Relaxed structures: TaNbC2

Biaxial strain was applied to TaNbC2 in the (10-10) plane. Positive strain is tensile. The atoms and the rest of the lattice relaxed, so that the only stress is the imposed one.

TaNbC2 (P-6m2), +0.75% biaxial strain in the (10-10) plane, relaxed in PBEsol (GPAW):
{"group": "Amm2", "cell": {"a": 5.753, "b": 3.048, "c": 5.217}, "sites": [["C", "4c", 0.2494, 0, 0.6671], ["Nb", "2b", 0.5, 0, 0.3328], ["Ta", "2a", 0, 0, 0.3329]]}

TaNbC2 (P-6m2), +1.5% biaxial strain in the (10-10) plane, relaxed in PBEsol (GPAW):
{"group": "Amm2", "cell": {"a": 5.796, "b": 3.071, "c": 5.191}, "sites": [["C", "4c", 0.2493, 0, 0.3325], ["Nb", "2b", 0.5, 0, 0.6676], ["Ta", "2a", 0, 0, 0.6675]]}

TaNbC2 (P-6m2), +2.25% biaxial strain in the (10-10) plane, relaxed in PBEsol (GPAW):
{"group": "Amm2", "cell": {"a": 5.839, "b": 3.093, "c": 5.164}, "sites": [["C", "4c", 0.2493, 0, 0.668], ["Nb", "2b", 0.5, 0, 0.3319], ["Ta", "2a", 0, 0, 0.3321]]}

TaNbC2 (P-6m2), +2.25% biaxial strain in the (10-10) plane, other dimensions held, relaxed in PBEsol (GPAW):
{"group": "Amm2", "cell": {"a": 5.839, "b": 3.093, "c": 5.24}, "sites": [["C", "4c", 0.2492, 0, 0.6674], ["Nb", "2b", 0.5, 0, 0.3325], ["Ta", "2a", 0, 0, 0.3327]]}
